Crystal record: Ni3MnGeO7 (P63)

The starting structure is that of Mn4SiO7 (P63), with the Mn on one of its sites replaced by Ni, and Si replaced by Ge.

VASP relaxed the atoms and the lattice in PBE+U, with PBE PAW potentials (O, Mn_pv, Ni_pv, Ge_d), a 520 eV cutoff, Gaussian smearing of 0.05 eV, U = 3.9 eV on Mn d, U = 6.2 eV on Ni d and 4×4×5 k-points along the computed cell's own vectors. r2SCAN was run once at that geometry, with no U, from the same starting spins. The spins are collinear and spin–orbit coupling is left out, so no moment has an orbital part. An atom's moment is the part within a sphere round it, so the atoms' moments needn't add up to the cell's. In a test, such moments on V to Ni lay typically 0.2 to 0.4 μB from measured ordered moments. In a test, a search of spin orders like the one below ended with antiparallel spins for three in four known antiferromagnets, and with parallel ones for seven in eight ferromagnets.

Computing times, on virtual CPUs of a shared server
Method | k-points | Work | Runs | Total CPU time
PBE+U (VASP) | 4×4×5 | 1 cell of 24 atoms, relaxed | 12 | 6.3 h
r2SCAN (VASP) | 4×4×5 | 1 cell of 24 atoms, fixed geometry | 1 | 83 min
A total includes any relaxation, mostly from another method's geometry, and further runs for band edges, spin states, other properties or references, whose cells and meshes can differ.

The PBE+U formation energy is against the pure elements, each relaxed by the same method but with no U on Mn or Ni. It includes the fitted corrections of Wang et al. (2021) that the Materials Project uses: −0.687 eV for each O, −1.668 eV for each Mn and −2.541 eV for each Ni. In a test on known compounds, such values lay typically 0.05 eV per atom from measured enthalpies, and over 0.18 in one case of ten. It doesn't show whether the crystal is stable against other compounds.

The crystal is hexagonal (P63). Its 24-atom cell in fractional coordinates:
a, b, c = 7.789, 7.789, 4.892 Å; α, β, γ = 90°, 90°, 120°
O 0.6667 0.3333 0.1928
O 0.3333 0.6667 0.6928
O 0.1592 0.9465 0.7417
O 0.9465 0.7873 0.2417
O 0.2127 0.1592 0.2417
O 0.7873 0.8408 0.7417
O 0.0535 0.2127 0.7417
O 0.8408 0.0535 0.2417
O 0.3762 0.8882 0.2227
O 0.8882 0.5119 0.7227
O 0.4881 0.3762 0.7227
O 0.5119 0.6238 0.2227
O 0.6238 0.1118 0.7227
O 0.1118 0.4881 0.2227
Mn 0 0 0.4915
Mn 0 0 0.9915
Ni 0.7089 0.5879 0.9879
Ni 0.4121 0.1211 0.9879
Ni 0.8789 0.2911 0.9879
Ni 0.1211 0.7089 0.4879
Ni 0.5879 0.8789 0.4879
Ni 0.2911 0.4121 0.4879
Ge 0.3333 0.6667 0.0513
Ge 0.6667 0.3333 0.5513

Spin moments in μB, in the same order of atoms:
PBE+U: 0.07 −0.07 0.00 0.00 0.00 0.00 0.00 0.00 −0.03 0.03 0.03 −0.03 0.03 −0.03 3.09 −3.09 1.78 1.78 1.78 −1.78 −1.78 −1.78 0.00 0.00
r2SCAN: 0.12 −0.12 0.00 0.00 0.00 0.00 0.00 0.00 −0.05 0.05 0.05 −0.05 0.05 −0.05 2.89 −2.89 1.65 1.65 1.65 −1.65 −1.65 −1.65 0.00 0.00

Net spin moment of the 24-atom cell: PBE+U gives 0.00 μB, r2SCAN gives 0.00 μB
Formation energy: PBE+U gives −1.606 eV/atom
Volume: PBE+U gives 10.71 Å³ per atom

In PBE+U the state given has antiparallel spins that cancel, and a gap at the computed k-points. Its spins started with sizes of 5 μB on Mn and 3 μB on Ni. The crystal was first relaxed from a start with parallel spins, and two other patterns of signs were then tried at that geometry. The lower lay 24 meV per atom of Mn or Ni below the first state, so it was relaxed in its turn and is the one given. The first had parallel spins, with a net moment of 18.00 μB for this cell. An order that wasn't tried may lie lower. The relaxation kept the symmetry of the atoms and their starting spins. Any distortions of under 0.02 Å were then averaged out.